Relaxed structures: Hf6In5Sb

Films of Hf6In5Sb with (010) faces were cut to different thicknesses. Each has the bulk's composition, and bare surfaces. Indices refer to the conventional cell of the ordered crystal (Cmmm). The in-plane lattice was held at the bulk's, and all atoms relaxed.

The (010) surface of Hf6In5Sb (Cmmm), 6.6 Å film, relaxed in r2SCAN:
12
Lattice="8.7485 0 0 0 4.3962 0 0 0 17.5897" pbc="T T F"
In 4.374 2.198 6.197
In 0 2.198 6.52
Hf 2.222 0 6.667
Hf 6.526 0 6.667
In 0 0 8.795
Sb 4.374 0 8.795
Hf 2.328 2.198 8.795
Hf 6.421 2.198 8.795
Hf 2.222 0 10.923
Hf 6.526 0 10.923
In 0 2.198 11.069
In 4.374 2.198 11.393

The (010) surface of Hf6In5Sb (Cmmm), 6.6 Å film, relaxed in PBEsol:
12
Lattice="8.6406 0 0 0 4.3719 0 0 0 17.5897" pbc="T T F"
In 4.32 2.186 6.228
In 0 2.186 6.548
Hf 2.195 0 6.694
Hf 6.445 0 6.694
In 0 0 8.795
Sb 4.32 0 8.795
Hf 2.298 2.186 8.795
Hf 6.342 2.186 8.795
Hf 2.195 0 10.896
Hf 6.445 0 10.896
In 0 2.186 11.042
In 4.32 2.186 11.362

The (010) surface of Hf6In5Sb (Cmmm), 13.2 Å film, relaxed in r2SCAN:
24
Lattice="8.7485 0 0 0 4.3962 0 0 0 24.2052" pbc="T T F"
In 4.374 2.198 6.183
In 0 2.198 6.457
Hf 2.19 0 6.609
Hf 6.558 0 6.609
In 0 0 8.74
Sb 4.374 0 8.657
Hf 2.268 2.198 8.772
Hf 6.48 2.198 8.772
Hf 2.178 0 10.983
Hf 6.57 0 10.983
In 0 2.198 10.959
In 4.374 2.198 11.072
In 4.374 0 13.133
In 0 0 13.246
Hf 2.178 2.198 13.222
Hf 6.57 2.198 13.222
Hf 2.268 0 15.433
Hf 6.48 0 15.433
In 0 2.198 15.466
Sb 4.374 2.198 15.548
Hf 2.19 2.198 17.596
Hf 6.558 2.198 17.596
In 0 0 17.748
In 4.374 0 18.022

The (010) surface of Hf6In5Sb (Cmmm), 13.2 Å film, relaxed in PBEsol:
24
Lattice="8.6406 0 0 0 4.3719 0 0 0 24.2052" pbc="T T F"
In 4.32 2.186 6.235
In 0 2.186 6.51
Hf 2.167 0 6.654
Hf 6.474 0 6.654
Sb 4.32 0 8.69
In 0 0 8.772
Hf 2.252 2.186 8.796
Hf 6.389 2.186 8.796
Hf 2.151 0 10.988
Hf 6.49 0 10.988
In 0 2.186 10.963
In 4.32 2.186 11.081
In 4.32 0 13.124
In 0 0 13.242
Hf 2.151 2.186 13.217
Hf 6.49 2.186 13.217
Hf 2.252 0 15.409
Hf 6.389 0 15.409
In 0 2.186 15.433
Sb 4.32 2.186 15.515
Hf 2.167 2.186 17.551
Hf 6.474 2.186 17.551
In 0 0 17.695
In 4.32 0 17.97

The (010) surface of Hf6In5Sb (Cmmm), 19.8 Å film, relaxed in r2SCAN:
36
Lattice="8.7485 0 0 0 4.3962 0 0 0 30.8206" pbc="T T F"
In 4.374 2.198 6.157
In 0 2.198 6.446
Hf 2.201 0 6.588
Hf 6.547 0 6.588
Sb 4.374 0 8.639
In 0 0 8.712
Hf 2.271 2.198 8.748
Hf 6.478 2.198 8.748
In 0 2.198 10.943
Hf 2.181 0 10.965
Hf 6.567 0 10.965
In 4.374 2.198 11.044
In 4.374 0 13.103
In 0 0 13.201
Hf 2.176 2.198 13.2
Hf 6.573 2.198 13.2
Hf 2.229 0 15.41
Hf 6.52 0 15.41
In 0 2.198 15.41
Sb 4.374 2.198 15.41
In 0 0 17.62
Hf 2.176 2.198 17.621
Hf 6.573 2.198 17.621
In 4.374 0 17.718
In 4.374 2.198 19.776
Hf 2.181 0 19.855
Hf 6.567 0 19.855
In 0 2.198 19.878
In 0 0 22.108
Hf 2.271 2.198 22.073
Hf 6.478 2.198 22.073
Sb 4.374 0 22.181
Hf 2.201 0 24.232
Hf 6.547 0 24.232
In 0 2.198 24.375
In 4.374 2.198 24.664

The (010) surface of Hf6In5Sb (Cmmm), 19.8 Å film, relaxed in PBEsol:
36
Lattice="8.6406 0 0 0 4.3719 0 0 0 30.8206" pbc="T T F"
In 4.32 2.186 6.231
In 0 2.186 6.511
Hf 2.177 0 6.647
Hf 6.464 0 6.647
Sb 4.32 0 8.694
In 0 0 8.761
Hf 2.248 2.186 8.788
Hf 6.392 2.186 8.788
Hf 2.155 0 10.987
Hf 6.486 0 10.987
In 0 2.186 10.964
In 4.32 2.186 11.074
In 4.32 0 13.12
In 0 0 13.216
Hf 2.144 2.186 13.21
Hf 6.497 2.186 13.21
Hf 2.21 0 15.41
Hf 6.43 0 15.41
In 0 2.186 15.41
Sb 4.32 2.186 15.41
In 0 0 17.605
Hf 2.144 2.186 17.61
Hf 6.497 2.186 17.61
In 4.32 0 17.701
In 4.32 2.186 19.747
Hf 2.155 0 19.834
Hf 6.486 0 19.834
In 0 2.186 19.856
Hf 2.248 2.186 22.032
Hf 6.392 2.186 22.032
In 0 0 22.06
Sb 4.32 0 22.127
Hf 2.177 0 24.173
Hf 6.464 0 24.173
In 0 2.186 24.31
In 4.32 2.186 24.59
